Crystal record: Mo2Ti2CN3 (P3m1)

Mo2Ti2CN3 was derived from Mo2Ru2CN3 (P3m1; itself made from MoN by substitution) by replacing Ru by Ta, then replacing Ta by Ti.

PBE: plane-wave DFT (VASP), gave the structure
MACE-MPA-0: machine-learned potential, relaxed for itself
r2SCAN: meta-GGA DFT (VASP), at the PBE geometry

Computing times, on virtual CPUs of a shared server
Method | k-points | One run
PBE (VASP) | 14×14×3 | 3.6 min on 2 CPUs
r2SCAN (VASP) | 14×14×3 | 7.9 min on 4 CPUs
MACE-MPA-0 | n/a | under 1 s on 1 CPU
One run is the wall time to compute the 8-atom cell from scratch, at fixed geometry with those k-points, plus any analysis of its bands, orbitals and charges, which differs between methods.

The density of states is a broadened average over interpolated bands, and can be 20% or more from the value at the Fermi level itself. The formation energy's elemental references include diamond-cubic C. Bulk Mo2Ti2CN3 was computed with parallel spins. At its relaxed geometry under PBE, the lower of two antiparallel starts ends within 15 meV per magnetic atom, so the true order is left open.

The crystal is trigonal (P3m1). Its primitive cell in JSON:
{"lattice_angstrom": [[1.446, -2.5045, 0.0], [-2.892, 0.0, 0.0], [0.0, 0.0, -11.178]], "species": ["C", "N", "N", "N", "Mo", "Mo", "Ti", "Ti"], "fractional": [[0.3333, 0.6667, 0.8768], [0.3333, 0.6667, 0.624], [0.6667, 0.3333, 0.3719], [0.6667, 0.3333, 0.1299], [0.0, 0.0, 0.4988], [0.0, 0.0, 0.9995], [0.0, 0.0, 0.7489], [0.0, 0.0, 0.2501]]}

At 0 K, MACE-MPA-0 finds no imaginary vibration in a supercell of 32 atoms.

Formation energy (eV/atom): PBE gives −0.738, MACE-MPA-0 gives −0.755
Spin moment per atom (μB): PBE gives 0.15, r2SCAN gives 0.19
Volume per atom (Å³): PBE gives 10.12, MACE-MPA-0 gives 10.07
Bulk modulus (GPa): MACE-MPA-0 gives 335
Density of states at E_F (states/eV per atom): PBE gives 0.54, r2SCAN gives 0.40

It has no band gap in PBE, and the states at the Fermi level are mainly Ti d and Mo d.